Relaxed structures: TiMo3S2Te6

In TiMo3S2Te6, one Mo atom in 6 (next to 2 S and 4 Te) was replaced by V, Fe or Bi. All runs used one cell of 24 atoms, in which the atoms and the lattice relaxed.

TiMo3S2Te6 (Pm), relaxed in rVV10:
{"group": "Pm", "cell": {"a": 6.144, "b": 3.523, "c": 13.956, "beta": 90.41}, "sites": [["Mo", "1a", 0.3342, 0, 0.7456], ["Mo", "1a", 0.6558, 0, 0.2419], ["Mo", "1b", 0.8103, 0.5, 0.7473], ["S", "1a", 0.3342, 0, 0.1373], ["S", "1a", 0.6548, 0, 0.6433], ["Te", "1a", 0.3509, 0, 0.387], ["Te", "1a", 0.6565, 0, 0.8847], ["Te", "1b", 0.1499, 0.5, 0.6154], ["Te", "1b", 0.1573, 0.5, 0.8758], ["Te", "1b", 0.8394, 0.5, 0.1138], ["Te", "1b", 0.8481, 0.5, 0.369], ["Ti", "1b", 0.2086, 0.5, 0.239]]}

V substituting for Mo (next to 2 S and 4 Te) in TiMo3S2Te6 (Pm), 1 in 6, relaxed in rVV10:
24
Lattice="0 7.0729 0 -6.1654 3.5364 -0.0243 0.0626 -3.5364 13.8435" pbc="T T T"
Te -2.111 1.751 1.601
Te -2.111 5.322 1.601
Te -5.218 3.536 1.745
Te -5.204 7.073 1.714
V -1.179 0 3.522
Mo -4.09 1.752 3.529
Mo -1.17 3.536 3.525
Mo -4.09 5.321 3.529
S -2.089 1.729 4.89
S -2.089 5.344 4.89
Te -5.255 3.536 5.282
Te -5.231 7.073 5.33
Te -3.948 1.771 8.446
Te -3.948 5.302 8.446
Te -0.89 0 8.715
Te -0.89 3.536 8.718
Mo -2.069 1.767 10.484
Ti -4.82 3.536 10.506
Mo -2.069 5.306 10.484
Ti -4.816 7.073 10.504
S -4.046 1.768 11.923
S -4.046 5.305 11.923
Te -0.93 0 12.265
Te -0.925 3.536 12.26

Fe substituting for Mo (next to 2 S and 4 Te) in TiMo3S2Te6 (Pm), 1 in 6, spin-polarized, relaxed in rVV10:
24
Lattice="0 7.0799 0 -6.1481 3.5399 -0.0015 0.0059 -3.5399 13.8481" pbc="T T T"
Te -2.109 1.774 1.587
Te -2.109 5.306 1.587
Te -5.173 7.08 1.721
Te -5.241 3.54 1.821
Fe -1.26 0 3.447
Mo -1.136 3.54 3.523
Mo -4.04 1.727 3.557
Mo -4.04 5.352 3.557
S -2.044 1.718 4.881
S -2.044 5.362 4.881
Te -5.321 3.54 5.213
Te -5.189 7.08 5.379
Te -4.007 1.779 8.485
Te -4.007 5.301 8.485
Te -0.95 0 8.739
Te -0.947 3.54 8.733
Mo -2.118 1.776 10.507
Ti -4.864 3.54 10.542
Mo -2.118 5.304 10.507
Ti -4.864 7.08 10.533
S -4.084 1.768 11.955
S -4.084 5.311 11.955
Te -0.987 0 12.285
Te -0.97 3.54 12.279

Bi substituting for Mo (next to 2 S and 4 Te) in TiMo3S2Te6 (Pm), 1 in 6, relaxed in rVV10:
24
Lattice="0 7.2024 0 -6.23 3.6012 -0.0603 0.1549 -3.6012 14.2054" pbc="T T T"
Te -4.823 3.601 1.133
Te -2.249 1.837 1.54
Te -2.249 5.365 1.54
Te -5.281 7.202 1.898
Mo -4.257 2.188 3.512
Mo -4.257 5.015 3.512
Mo -1.415 3.601 3.558
Bi -0.822 0 3.734
S -2.388 1.968 5.022
S -2.388 5.234 5.022
Te -5.33 7.202 5.158
Te -4.939 3.601 5.853
Te -3.879 1.766 8.773
Te -3.879 5.436 8.773
Te -0.782 0 9.036
Te -0.797 3.601 9.04
Mo -1.977 1.784 10.79
Ti -4.768 3.601 10.762
Mo -1.977 5.418 10.79
Ti -4.774 7.202 10.802
S -3.987 1.809 12.181
S -3.987 5.393 12.181
Te -0.833 0 12.572
Te -0.865 3.601 12.555
